In2Ga6AsPBi6 (Imm2)

In2Ga6AsPBi6 was modelled from InAl3AsSb3 (Amm2; itself made from AlSb by substitution) by replacing Al by Ga, then replacing Sb by Bi, then replacing 50% of the As by P in an ordered pattern.

Method
r2SCAN: meta-GGA DFT (VASP), gave the structure
PBEsol: plane-wave DFT (VASP), relaxed for itself
PET-OMat-S: machine-learned potential, relaxed for itself

Computing times, on virtual CPUs of a shared Intel Xeon server
Method | k-points | One run
r2SCAN (VASP) | 4×4×4 | 3.6 min on 12 CPUs
PBEsol (VASP) | 4×4×4 | 2.9 min on 8 CPUs
TM (VASP) | 4×4×4 | 6.1 min on 8 CPUs
HSE06 (VASP) | 2×2×2 | 5.8 min on 16 CPUs
HSE12s (VASP) | 2×2×2 | 7.1 min on 16 CPUs
PET-OMat-S | n/a | under 1 s on 1 CPU
One run is the wall time to compute the 16-atom cell from scratch, at fixed geometry with those k-points, plus any analysis of its bands, orbitals and charges, which differs between methods.

The formation energy's elemental references include orthorhombic P.

Properties
Property | Method and value
Formation energy (eV/atom) | r2SCAN gives −0.094, PBEsol gives 0.007, PET-OMat-S gives −0.020
Volume per atom (Å³) | r2SCAN gives 30.64, PBEsol gives 30.32, PET-OMat-S gives 32.16
Bulk modulus (GPa) | PET-OMat-S gives 37

It has no band gap in r2SCAN.

Stability
At 0 K, PET-OMat-S finds no imaginary vibration at the zone centre.

Structure
The crystal is orthorhombic (Imm2). Its primitive cell in extended XYZ format, in Å:
16
Lattice="0 -8.8287 0 4.4227 -4.4144 6.2785 -4.4227 -4.4144 6.2785" pbc="T T T"
Ga -2.211 -11.22 9.313
Ga 2.211 -11.169 9.342
Ga -0.006 -8.829 6.278
Ga -4.417 -8.829 6.278
Ga -2.211 -15.266 9.313
Ga 2.211 -15.317 9.342
P -2.211 -13.243 7.958
As 2.211 -13.243 7.948
In 0.041 -8.829 0.181
In -0.041 -13.243 6.46
Bi 0.002 -6.688 4.651
Bi -0.002 -11.102 10.929
Bi 0.002 -10.97 4.651
Bi -0.002 -15.384 10.929
Bi 2.211 -8.829 7.853
Bi -2.211 -8.829 7.864